Relaxed structures: CdZn3Se3Te

In CdZn3Se3Te, one Se atom in 12 (site 2 of 3) was replaced by S or Cl. All runs used one cell of 32 atoms, in which the atoms and the lattice relaxed.

S substituting for Se (site 2 of 3) in CdZn3Se3Te (Pmm2), 1 in 12, relaxed in PBE (VASP):
{"group": "Fmm2", "cell": {"a": 8.409, "b": 16.788, "c": 23.84}, "sites": [["Cd", "8b", 0.25, 0.25, 0.2524], ["Cd", "8d", 0.2443, 0, 0.2502], ["S", "4a", 0, 0, 0.184], ["Se", "4a", 0, 0, 0.4353], ["Se", "4a", 0, 0, 0.6836], ["Se", "4a", 0, 0, 0.9356], ["Se", "8c", 0, 0.2479, 0.1836], ["Se", "8c", 0, 0.2498, 0.9354], ["Se", "16e", 0.2493, 0.1242, 0.3204], ["Te", "16e", 0.2485, 0.1245, 0.0606], ["Zn", "8b", 0.25, 0.25, 0.4937], ["Zn", "8c", 0, 0.1193, 0.1287], ["Zn", "8c", 0, 0.1244, 0.8774], ["Zn", "8c", 0, 0.1252, 0.3777], ["Zn", "8c", 0, 0.126, 0.6264], ["Zn", "8d", 0.2492, 0, 0.4932]]}

Cl substituting for Se (site 2 of 3) in CdZn3Se3Te (Pmm2), 1 in 12, relaxed in PBE (VASP):
{"group": "Fmm2", "cell": {"a": 8.463, "b": 16.955, "c": 24.042}, "sites": [["Cd", "8b", 0.25, 0.25, 0.2463], ["Cd", "8d", 0.2424, 0, 0.2453], ["Cl", "4a", 0, 0, 0.8189], ["Se", "4a", 0, 0, 0.0651], ["Se", "4a", 0, 0, 0.3165], ["Se", "4a", 0, 0, 0.564], ["Se", "8c", 0, 0.2491, 0.3151], ["Se", "8c", 0, 0.25, 0.5641], ["Se", "16e", 0.2485, 0.1251, 0.6784], ["Te", "16e", 0.2473, 0.1246, 0.4404], ["Zn", "8b", 0.25, 0.25, 0.0074], ["Zn", "8c", 0, 0.1249, 0.6211], ["Zn", "8c", 0, 0.1254, 0.3726], ["Zn", "8c", 0, 0.1256, 0.122], ["Zn", "8c", 0, 0.1363, 0.8785], ["Zn", "8d", 0.2482, 0, 0.0078]]}
